Computed properties of SrAl2SiSn (P3m1)

The starting structure is a calculated one from the Open Quantum Materials Database.

How was it computed?
Structure relaxed by r2SCAN in our DFT code. Relaxed separately: PBEsol (our DFT code).

Computing times, on virtual CPUs of a shared AMD EPYC server
Method | k-points | One run
r2SCAN (our DFT code) | 10×10×5 | 52 s on 1 CPU
PBEsol (our DFT code) | 10×10×5 | 33 s on 1 CPU
r2SCAN+SOC (our DFT code) | 10×10×5 | 91 s on 1 CPU
HSE06 (our DFT code) | 8×8×4 | 66 s on 2 CPUs
One run is the wall time to compute the 5-atom cell from scratch, at fixed geometry with those k-points, plus any analysis of its bands, orbitals and charges, which differs between methods.

The plasma energy is the unscreened one, from the bands' slopes on the Fermi surface, which was sampled on a fine grid of its own, and not on the k-mesh. It is not the plasmon's energy, which is shifted by transitions between bands. Among metals that have been measured, Drude fits to optical data mostly come within 10% of such values for simple and noble metals. They are up to about 40% lower for transition metals and their compounds, and lower still for strongly correlated ones. The mean over directions is a root mean square, and can be far from the value in any one direction: here the values in the basal plane and along c differ by a factor of up to 2.1. The resistivity is only the part that phonons cause in a perfect, ordered crystal, by the Boltzmann equation with harmonic phonons and no thermal expansion. In tests, half of 74 compounds measured 1.1 to 2 times r2SCAN's value, or 1.2 to 2.1 times PBEsol's, in part from their defects. A quarter measured more, carbides often several times as much, and a few about a third less than was computed. The mean over directions is the inverse of the mean conductivity, and is near a polycrystal's value.

What does the calculation predict?
Formation energy (eV/atom): r2SCAN gives −0.311, PBEsol gives −0.263
Volume per atom (Å³): r2SCAN gives 25.25, PBEsol gives 24.66
Resistivity from phonons at 300 K (mean over directions), in μΩ cm: PBEsol gives 64.4
Drude plasma energy (mean over directions), in eV: r2SCAN gives 2.05, PBEsol gives 2.61

It has no band gap in r2SCAN. It has none in HSE06 either. N12 in the program VASP disagrees on the formation energy, giving −0.136 eV/atom.

What is known of its stability?
At 0 K, r2SCAN finds no imaginary vibration in a supercell of 160 atoms.

Where are the atoms?
The crystal is trigonal (P3m1). Its primitive cell in POSCAR format:
SrAl2SiSn
1.0
4.3522 0 0
-2.1761 3.7691 0
0 0 7.6954
Al Si Sr Sn
2 1 1 1
Direct
0.3333 0.6667 0.3472
0.6667 0.3333 0.5904
0.6667 0.3333 0.2583
0 0 0.9973
0.3333 0.6667 0.7138